Relaxed structures: YPd4Zn8

In YPd4Zn8, one Zn atom in 16 (12-fold site) was replaced by Mg, Al or Cd. All runs used one cell of 26 atoms, in which the atoms and the lattice relaxed.

YPd4Zn8 (C2/m), relaxed in HSE06:
{"group": "C2/m", "cell": {"a": 10.286, "b": 8.771, "c": 5.435, "beta": 121.48}, "sites": [["Pd", "4e", 0.25, 0.25, 0], ["Pd", "4f", 0.25, 0.25, 0.5], ["Y", "2a", 0, 0, 0], ["Zn", "4g", 0, 0.3454, 0], ["Zn", "4h", 0, 0.2192, 0.5], ["Zn", "4i", 0.1545, 0.5, 0.6573], ["Zn", "4i", 0.2183, 0, 0.7187]]}

Mg substituting for Zn (12-fold site) in YPd4Zn8 (C2/m), 1 in 16, relaxed in r2SCAN:
26
Lattice="-4.3536 4.3716 2.721 4.3536 4.3716 2.721 -4.3536 4.3472 -8.1237" pbc="T T T"
Zn -2.443 4.353 -5.413
Zn -4.355 6.269 -5.407
Zn -2.984 8.703 -5.367
Y -8.646 8.716 -5.344
Pd -2.175 2.208 -4.067
Pd -6.527 6.559 -4.056
Pd -2.173 6.519 -4.048
Pd -6.529 10.871 -4.037
Y -4.292 4.362 -2.76
Zn -1.283 4.375 -2.657
Zn -0.002 6.809 -2.697
Zn -4.351 7.403 -2.725
Zn -1.912 8.725 -2.692
Zn -4.351 10.047 -2.658
Pd -2.193 2.206 -1.35
Pd -2.187 6.54 -1.344
Zn -0.053 3.026 0.013
Zn -2.563 4.365 0.01
Zn -0.053 5.705 0.007
Zn -4.358 6.363 0.018
Zn -2.985 8.747 -0.016
Pd -2.193 6.525 1.369
Zn -1.283 4.356 2.676
Zn -0.004 6.739 2.722
Mg -1.933 8.737 2.731
Pd 2.167 6.563 4.084

Mg substituting for Zn (12-fold site) in YPd4Zn8 (C2/m), 1 in 16, relaxed in PBEsol:
26
Lattice="-4.3313 4.3495 2.6986 4.3313 4.3495 2.6986 -4.3313 4.33 -8.0645" pbc="T T T"
Zn -2.441 4.335 -5.374
Zn -4.335 6.235 -5.368
Y -8.598 8.675 -5.305
Zn -2.96 8.665 -5.331
Pd -2.169 2.201 -4.036
Pd -6.494 6.525 -4.027
Pd -2.163 6.494 -4.022
Pd -6.5 10.819 -4.013
Y -4.266 4.344 -2.744
Zn -1.28 4.357 -2.65
Zn -0.003 6.784 -2.681
Zn -4.331 7.363 -2.701
Zn -1.895 8.684 -2.675
Zn -4.331 10.006 -2.649
Pd -2.182 2.201 -1.34
Pd -2.176 6.505 -1.338
Zn -0.047 3.003 0.013
Zn -2.561 4.345 0.008
Zn -0.047 5.686 0.003
Zn -4.338 6.337 0.014
Zn -2.96 8.703 -0.02
Pd -2.182 6.488 1.355
Zn -1.28 4.332 2.666
Zn -0.006 6.702 2.7
Mg -1.908 8.694 2.706
Pd 2.155 6.534 4.052

Mg substituting for Zn (12-fold site) in YPd4Zn8 (C2/m), 1 in 16, relaxed in HSE06:
26
Lattice="-4.399 4.4194 2.7361 4.399 4.4194 2.7361 -4.399 4.3869 -8.1561" pbc="T T T"
Zn -2.464 4.395 -5.433
Zn -4.405 6.332 -5.424
Y -8.722 8.801 -5.366
Zn -2.982 8.794 -5.367
Pd -2.208 2.219 -4.081
Pd -6.599 6.628 -4.068
Pd -2.2 6.582 -4.062
Pd -6.607 10.991 -4.049
Y -4.323 4.409 -2.764
Zn -1.316 4.412 -2.679
Zn -0.006 6.877 -2.706
Zn -4.4 7.449 -2.728
Zn -1.928 8.814 -2.697
Zn -4.4 10.18 -2.666
Pd -2.212 6.598 -1.349
Zn -0.057 3.023 0.004
Zn -2.562 4.411 0.013
Zn -0.057 5.799 0.022
Zn -4.408 6.419 0.021
Zn -2.982 8.835 -0.027
Pd -2.212 2.225 1.375
Pd -2.221 6.605 1.379
Pd 2.178 6.637 1.383
Zn -1.316 4.411 2.705
Zn -0.009 6.823 2.741
Mg -1.963 8.831 2.749

Al substituting for Zn (12-fold site) in YPd4Zn8 (C2/m), 1 in 16, relaxed in r2SCAN:
26
Lattice="-4.3497 4.3446 2.7077 4.3497 4.3446 2.7077 -4.3497 4.3278 -8.0961" pbc="T T T"
Y -4.342 4.334 -8.084
Zn -2.44 4.332 -5.395
Zn -4.345 6.222 -5.386
Zn -3.032 8.681 -5.338
Pd -6.519 6.512 -4.041
Pd -2.169 6.497 -4.041
Y -4.342 4.33 -2.706
Zn -1.319 4.313 -2.703
Zn 0.005 6.787 -2.697
Zn -4.346 7.356 -2.68
Zn -1.897 8.677 -2.687
Zn -4.346 9.997 -2.695
Pd -2.162 6.494 -1.346
Zn -0.03 3.029 -0.019
Zn -2.457 4.34 0.007
Zn -0.03 5.652 0.032
Zn -4.335 6.215 0.01
Zn -3.032 8.672 -0.037
Pd -2.162 2.186 1.359
Pd 2.173 2.219 1.356
Pd 2.183 6.471 1.359
Pd -2.166 6.554 1.362
Pd -2.176 10.807 1.365
Zn -1.319 4.368 2.717
Zn 0.015 6.81 2.711
Al -1.958 8.685 2.714

Al substituting for Zn (12-fold site) in YPd4Zn8 (C2/m), 1 in 16, relaxed in PBEsol:
26
Lattice="-4.3289 4.3223 2.6876 4.3289 4.3223 2.6876 -4.3289 4.3067 -8.0377" pbc="T T T"
Y -4.319 4.311 -8.022
Zn -2.433 4.311 -5.356
Zn -4.323 6.186 -5.35
Zn -3.011 8.632 -5.295
Pd -6.487 6.484 -4.015
Pd -2.158 6.459 -4.01
Y -4.319 4.31 -2.691
Zn -1.318 4.293 -2.671
Zn 0.006 6.758 -2.675
Zn -4.324 7.314 -2.667
Zn -1.879 8.633 -2.669
Zn -4.324 9.952 -2.671
Pd -2.153 6.465 -1.335
Zn -0.033 3.006 -0.011
Zn -2.462 4.318 0.006
Zn -0.033 5.631 0.023
Zn -4.315 6.191 0.011
Zn -3.011 8.634 -0.043
Pd -2.153 2.172 1.347
Pd 2.168 2.206 1.347
Pd 2.169 6.436 1.348
Pd -2.16 6.523 1.353
Pd -2.161 10.753 1.353
Zn -1.318 4.344 2.684
Zn 0.014 6.768 2.689
Al -1.937 8.641 2.694

Al substituting for Zn (12-fold site) in YPd4Zn8 (C2/m), 1 in 16, relaxed in HSE06:
26
Lattice="-4.3964 4.3868 2.7186 4.3964 4.3868 2.7186 -4.3964 4.3681 -8.1258" pbc="T T T"
Y -4.402 4.375 -8.115
Zn -2.461 4.373 -5.415
Zn -4.388 6.284 -5.406
Zn -3.047 8.762 -5.356
Pd -6.588 6.578 -4.058
Pd -2.192 6.555 -4.053
Zn -1.371 4.349 -2.7
Zn 0.008 6.849 -2.705
Zn -4.39 7.399 -2.692
Zn -1.918 8.76 -2.696
Zn -4.39 10.12 -2.7
Pd -2.18 6.562 -1.345
Zn -0.03 3.032 -0.023
Zn -2.476 4.382 0.007
Zn -0.03 5.732 0.038
Zn -4.376 6.271 0.014
Zn -3.047 8.757 -0.037
Y -0.005 8.758 0.004
Pd -2.18 2.202 1.36
Pd 2.204 2.258 1.362
Pd 2.206 6.516 1.36
Pd -2.19 6.635 1.373
Pd -2.193 10.893 1.371
Zn -1.371 4.415 2.715
Zn 0.02 6.88 2.72
Al -1.968 8.769 2.726

Cd substituting for Zn (12-fold site) in YPd4Zn8 (C2/m), 1 in 16, relaxed in r2SCAN:
26
Lattice="-4.3478 4.3972 2.722 4.3478 4.3972 2.722 -4.3478 4.3805 -8.1385" pbc="T T T"
Zn -2.454 4.385 -5.423
Zn -4.362 6.303 -5.415
Zn -5.629 8.724 -5.439
Y -8.638 8.769 -5.364
Zn -2.989 8.757 -5.397
Pd -2.191 2.288 -4.074
Pd -2.18 6.586 -4.064
Pd -6.538 10.878 -4.05
Y -4.291 4.397 -2.761
Zn -1.281 4.443 -2.685
Zn -0.014 6.864 -2.71
Zn -4.352 7.45 -2.74
Zn -1.91 8.782 -2.701
Zn -4.352 10.114 -2.663
Pd -2.197 2.304 -1.352
Pd -2.191 6.587 -1.348
Pd -2.18 10.978 -1.339
Zn -0.023 3.035 0.032
Zn -2.553 4.393 0.007
Zn -0.023 5.751 -0.019
Zn -4.355 6.463 0.012
Zn -2.989 8.807 -0.006
Pd -2.197 6.482 1.366
Zn -0.008 6.72 2.724
Cd -1.826 8.79 2.729
Pd 2.157 6.596 4.083

Cd substituting for Zn (12-fold site) in YPd4Zn8 (C2/m), 1 in 16, relaxed in PBEsol:
26
Lattice="-4.3264 4.3734 2.6985 4.3264 4.3734 2.6985 -4.3264 4.3593 -8.0724" pbc="T T T"
Zn -2.449 4.363 -5.38
Zn -4.342 6.261 -5.369
Zn -5.606 8.681 -5.387
Zn -2.964 8.716 -5.364
Y -8.594 8.726 -5.327
Pd -2.184 2.271 -4.042
Pd -2.174 6.553 -4.031
Pd -6.511 10.828 -4.019
Y -4.268 4.373 -2.734
Zn -1.28 4.418 -2.674
Zn -0.016 6.838 -2.692
Zn -4.333 7.405 -2.711
Zn -1.899 8.736 -2.681
Zn -4.333 10.068 -2.651
Pd -2.186 2.29 -1.343
Pd -2.176 6.551 -1.337
Pd -2.174 10.919 -1.332
Zn -0.019 3.016 0.025
Zn -2.549 4.37 0.006
Zn -0.019 5.723 -0.014
Zn -4.335 6.423 0.007
Zn -2.964 8.757 0.002
Pd -2.186 6.449 1.354
Zn -0.008 6.69 2.702
Cd -1.805 8.743 2.704
Pd 2.15 6.562 4.047

Cd substituting for Zn (12-fold site) in YPd4Zn8 (C2/m), 1 in 16, relaxed in HSE06:
26
Lattice="-4.3897 4.4527 2.7398 4.3897 4.4527 2.7398 -4.3897 4.4213 -8.1685" pbc="T T T"
Zn -2.476 4.429 -5.441
Zn -4.408 6.371 -5.427
Zn -5.699 8.824 -5.438
Y -8.701 8.87 -5.387
Zn -2.979 8.86 -5.405
Pd -2.222 2.31 -4.088
Pd -2.208 6.659 -4.073
Pd -6.612 11.001 -4.055
Y -4.311 4.441 -2.756
Zn -1.309 4.487 -2.705
Zn -0.019 6.94 -2.716
Zn -4.399 7.499 -2.739
Zn -1.926 8.882 -2.702
Zn -4.399 10.265 -2.665
Pd -2.227 2.33 -1.357
Pd -2.214 6.659 -1.346
Pd -2.208 11.105 -1.331
Zn -0.026 3.04 0.021
Zn -2.549 4.445 0.013
Zn -0.026 5.849 0.005
Zn -4.405 6.514 0.017
Zn -2.979 8.904 0.002
Pd -2.227 6.56 1.382
Zn -0.015 6.829 2.748
Cd -1.867 8.898 2.753
Pd 2.176 6.683 4.111
